Relaxed structures: TiSiC2

In TiSiC2, one Ti atom in 7 was replaced by Zr, Nb or Bi. All runs used one cell of 28 atoms, in which the atoms and the lattice relaxed.

Zr substituting for Ti in TiSiC2 (R3m), 1 in 7, relaxed in PBE (Quantum ESPRESSO):
{"group": "R3", "cell": {"a": 8.487, "c": 16.229}, "sites": [["C", "3a", 0, 0, 0.3683], ["C", "3a", 0, 0, 0.8493], ["C", "9b", 0.0425, 0.2376, 0.5181], ["C", "9b", 0.048, 0.2377, 0.0296], ["C", "9b", 0.1316, 0.7176, 0.8486], ["C", "9b", 0.1442, 0.7167, 0.3621], ["Si", "3a", 0, 0, 0.7314], ["Si", "9b", 0.0464, 0.2387, 0.4004], ["Si", "9b", 0.1411, 0.7147, 0.7312], ["Ti", "9b", 0.0459, 0.2346, 0.8997], ["Ti", "9b", 0.1418, 0.7093, 0.2329], ["Zr", "3a", 0, 0, 0.2333]]}

Nb substituting for Ti in TiSiC2 (R3m), 1 in 7, spin-polarized, relaxed in PBE (Quantum ESPRESSO):
{"group": "R3", "cell": {"a": 8.449, "c": 16.199}, "sites": [["C", "3a", 0, 0, 0.2923], ["C", "3a", 0, 0, 0.7776], ["C", "9b", 0.0476, 0.81, 0.96], ["C", "9b", 0.0479, 0.8098, 0.4466], ["C", "9b", 0.1426, 0.4283, 0.78], ["C", "9b", 0.1434, 0.4283, 0.2917], ["Nb", "3a", 0, 0, 0.9086], ["Si", "3a", 0, 0, 0.4108], ["Si", "9b", 0.0476, 0.8091, 0.079], ["Si", "9b", 0.1414, 0.4265, 0.4097], ["Ti", "9b", 0.0479, 0.8107, 0.5766], ["Ti", "9b", 0.1428, 0.4299, 0.91]]}

Bi substituting for Ti in TiSiC2 (R3m), 1 in 7, relaxed in PBE (Quantum ESPRESSO):
{"group": "R3", "cell": {"a": 8.488, "c": 16.376}, "sites": [["Bi", "3a", 0, 0, 0.7656], ["C", "3a", 0, 0, 0.1511], ["C", "3a", 0, 0, 0.6267], ["C", "9b", 0.0512, 0.8117, 0.3043], ["C", "9b", 0.0534, 0.7903, 0.8212], ["C", "9b", 0.1366, 0.4286, 0.1487], ["C", "9b", 0.1434, 0.429, 0.6369], ["Si", "3a", 0, 0, 0.2693], ["Si", "9b", 0.0479, 0.8069, 0.937], ["Si", "9b", 0.137, 0.4234, 0.2645], ["Ti", "9b", 0.0418, 0.8112, 0.4336], ["Ti", "9b", 0.1451, 0.436, 0.7663]]}
